Computed properties of Mn2Fe3Ge (P63/mmc)

Mn2Fe3Ge was derived from Hf2Co3Ge (P63/mmc) by replacing Hf by Mn, then replacing Co by Fe.

The geometry is from r2SCAN (500 eV cutoff) under symmetry constraints. Values from the hybrid HSE06 and PBEsol follow a separate relaxation.

Computing times, on virtual CPUs of a shared AMD EPYC server
Method | k-points | One run
r2SCAN | 8×8×5 | 2.1 min on 1 CPU
PBEsol | 8×8×5 | 68 s on 1 CPU
r2SCAN (second run) | 8×8×5 | 71 s on 1 CPU
HSE06 | 8×8×5 | 70 s on 16 CPUs
HSE12s | 8×8×5 | 1.9 min on 16 CPUs
PBEsol+DMFT (w2dynamics) | 10×10×6 | not given
One run is the wall time to compute the 12-atom cell from scratch, at fixed geometry with those k-points, plus any analysis of its bands, orbitals and charges, which differs between methods. DMFT's k-points and times are for primitive cells, which can have fewer atoms, and one run covers its bands and all the iterations of its loop.

r2SCAN tends to overstate a metal's moments. The formation energy's elemental references include antiferromagnetic fcc Mn. HSE06 tends to make a metal's bands too wide and its moments too large, so a GGA is often nearer to measurement. Bulk Mn2Fe3Ge was computed with parallel spins. At its relaxed geometry under PBEsol, the lower of two antiparallel starts ends within 15 meV per magnetic atom, so the true order is left open. That test may not hold for r2SCAN, which finds much larger moments.

The crystal is hexagonal (P63/mmc). Its primitive cell in extended XYZ format, in Å:
12
Lattice="0 -4.1997 2.4247 0 4.1997 2.4247 -7.7995 0 0" pbc="T T T"
Fe -1.95 -0.73 3.586
Fe -5.85 0.73 1.264
Fe -5.85 2.741 2.425
Fe -1.95 -2.741 2.425
Fe -1.95 -0.73 1.264
Fe -5.85 0.73 3.586
Ge 0 0 0
Ge -3.9 0 0
Mn -0.486 1.4 2.425
Mn -7.313 -1.4 2.425
Mn -4.386 -1.4 2.425
Mn -3.414 1.4 2.425

Property | Method and value
Formation energy (eV/atom) | r2SCAN gives −0.031, HSE06 gives −0.001, PBEsol gives 0.028
Spin moment per atom (μB) | r2SCAN gives 2.40, HSE06 gives 2.77, PBEsol gives 1.75
Volume per atom (Å³) | r2SCAN gives 13.24, HSE06 gives 14.45, PBEsol gives 11.87
Bulk modulus (GPa) | r2SCAN gives 120, PBEsol gives 182

It has no band gap in r2SCAN, and the states at the Fermi level are mainly Fe d and Mn d. It has none in HSE06 or HSE12s either. Dynamical mean-field theory (PBEsol+DMFT in w2dynamics; U = 6.6 eV and J = 0.82 eV on Fe d; U = 6 eV and J = 0.76 eV on Mn d) describes the paramagnet at 600 K. Such results depend on U and J. The paramagnet is a bad metal, in which d electrons of Mn scatter too strongly to form quasiparticles, so it has no mass enhancement. It has unscreened d moments of up to 3.6 μB.

At 0 K, PBEsol finds no imaginary vibration at the zone centre.